SrNiAlO4 (C2)

The starting structure is that of BaAl2O4 (C2), with the Al on one of its sites replaced by Ni, and Ba replaced by Sr.

Method
VASP relaxed the atoms and the lattice in PBE+U, with PBE PAW potentials (O, Al, Ni_pv, Sr_sv), a 520 eV cutoff, Gaussian smearing of 0.05 eV, U = 6.2 eV on Ni d and 5×5×3 k-points along the computed cell's own vectors. r2SCAN was run once at that geometry, with no U, from the same starting spins. The spins are collinear and spin–orbit coupling is left out, so no moment has an orbital part. An atom's moment is the part within a sphere round it, so the atoms' moments needn't add up to the cell's. In a test, such moments on V to Ni lay typically 0.2 to 0.4 μB from measured ordered moments. In a test, a search of spin orders like the one below ended with antiparallel spins for three in four known antiferromagnets, and with parallel ones for seven in eight ferromagnets.

Computing times, on virtual CPUs of a shared server
Method | k-points | Work | Runs | Total CPU time
PBE+U (VASP) | 5×5×3 | 1 cell of 14 atoms, relaxed | 18 | 8.7 h
r2SCAN (VASP) | 5×5×3 | 1 cell of 14 atoms, fixed geometry | 1 | 53 min
A total includes any relaxation, mostly from another method's geometry, and further runs for band edges, spin states, other properties or references, whose cells and meshes can differ.

The atoms moved far, or the cell changed much in shape, as it relaxed. So its bonds may not be those of the starting structure. The PBE+U formation energy is against the pure elements, each relaxed by the same method but with no U on Ni. It includes the fitted corrections of Wang et al. (2021) that the Materials Project uses: −0.687 eV for each O and −2.541 eV for each Ni. In a test on known compounds, such values lay typically 0.05 eV per atom from measured enthalpies, and over 0.18 in one case of ten. It doesn't show whether the crystal is stable against other compounds.

Structure
The crystal is monoclinic (C2). Its 14-atom cell in POSCAR format:
SrNiAlO4
1.0
4.5295 -2.5872 -0.1097
4.5295 2.5872 -0.1097
-0.3173 0 8.5838
O Al Ni Sr
8 2 2 2
Direct
0.8048 0.542 0.2455
0.458 0.1952 0.7545
0.026 0.6243 0.5333
0.6754 0.3246 0.5
0.3757 0.974 0.4667
0.9171 0.4498 0.9118
0.2732 0.7268 0
0.5502 0.0829 0.0882
0.7091 0.6276 0.4447
0.3724 0.2909 0.5553
0.3055 0.3608 0.9481
0.6392 0.6945 0.0519
0.9928 0.9865 0.2602
0.0135 0.0072 0.7398

Spin moments in μB, in the same order of atoms:
PBE+U: −0.15 0.15 −0.01 0.00 0.01 −0.01 0.00 0.01 0.00 0.00 2.03 −2.03 0.00 0.00
r2SCAN: −0.17 0.17 −0.01 0.00 0.01 −0.01 0.00 0.01 0.00 0.00 1.81 −1.81 0.01 −0.01

Results
Property | Method and value
Net spin moment of the 14-atom cell | PBE+U gives 0.00 μB, r2SCAN gives 0.00 μB
Formation energy | PBE+U gives −2.479 eV/atom
Volume | PBE+U gives 14.36 Å³ per atom

In PBE+U the state given has antiparallel spins that cancel, and a gap at the computed k-points. Its spins started with sizes of 3 μB on Ni. The crystal was first relaxed from a start with parallel spins, and two other patterns of signs were then tried at that geometry. The lower lay 78 meV per atom of Ni below the first state, so it was relaxed in its turn and is the one given. The first had parallel spins, with a net moment of 6.00 μB for this cell. An order that wasn't tried may lie lower. The relaxation kept the symmetry of the atoms and their starting spins. Any distortions of under 0.02 Å were then averaged out.